Relaxed structures: LaSO

In LaSO, every S atom was replaced by Se or Te. Each began in the structure of LaSO, and the atoms and the lattice relaxed within its symmetry.

LaSO (I4/mmm), relaxed in r2SCAN (VASP):
{"group": "I4/mmm", "cell": {"a": 4.051, "c": 15.026}, "sites": [["La", "4e", 0, 0, 0.1666], ["O", "4d", 0, 0.5, 0.25], ["S", "4e", 0, 0, 0.4304]]}

LaSO (I4/mmm), relaxed in PBEsol (VASP):
{"group": "I4/mmm", "cell": {"a": 4.009, "c": 14.828}, "sites": [["La", "4e", 0, 0, 0.1657], ["O", "4d", 0, 0.5, 0.25], ["S", "4e", 0, 0, 0.4293]]}

LaSeO (I4/mmm), relaxed in PBEsol (VASP):
{"group": "I4/mmm", "cell": {"a": 4.081, "c": 15.542}, "sites": [["La", "4e", 0, 0, 0.1713], ["O", "4d", 0, 0.5, 0.25], ["Se", "4e", 0, 0, 0.4237]]}

LaTeO (I4/mmm), relaxed in PBEsol (VASP):
{"group": "I4/mmm", "cell": {"a": 4.188, "c": 16.855}, "sites": [["La", "4e", 0, 0, 0.1803], ["O", "4d", 0, 0.5, 0.25], ["Te", "4e", 0, 0, 0.4191]]}

LaSeO (I4/mmm), held on the lattice of LaSO, relaxed in r2SCAN (VASP):
{"group": "I4/mmm", "cell": {"a": 4.051, "c": 15.026}, "sites": [["La", "4e", 0, 0, 0.1684], ["O", "4d", 0, 0.5, 0.25], ["Se", "4e", 0, 0, 0.4227]]}

LaSeO (I4/mmm), held on the lattice of LaSO, relaxed in PBEsol (VASP):
{"group": "I4/mmm", "cell": {"a": 4.009, "c": 14.828}, "sites": [["La", "4e", 0, 0, 0.1675], ["O", "4d", 0, 0.5, 0.25], ["Se", "4e", 0, 0, 0.4215]]}
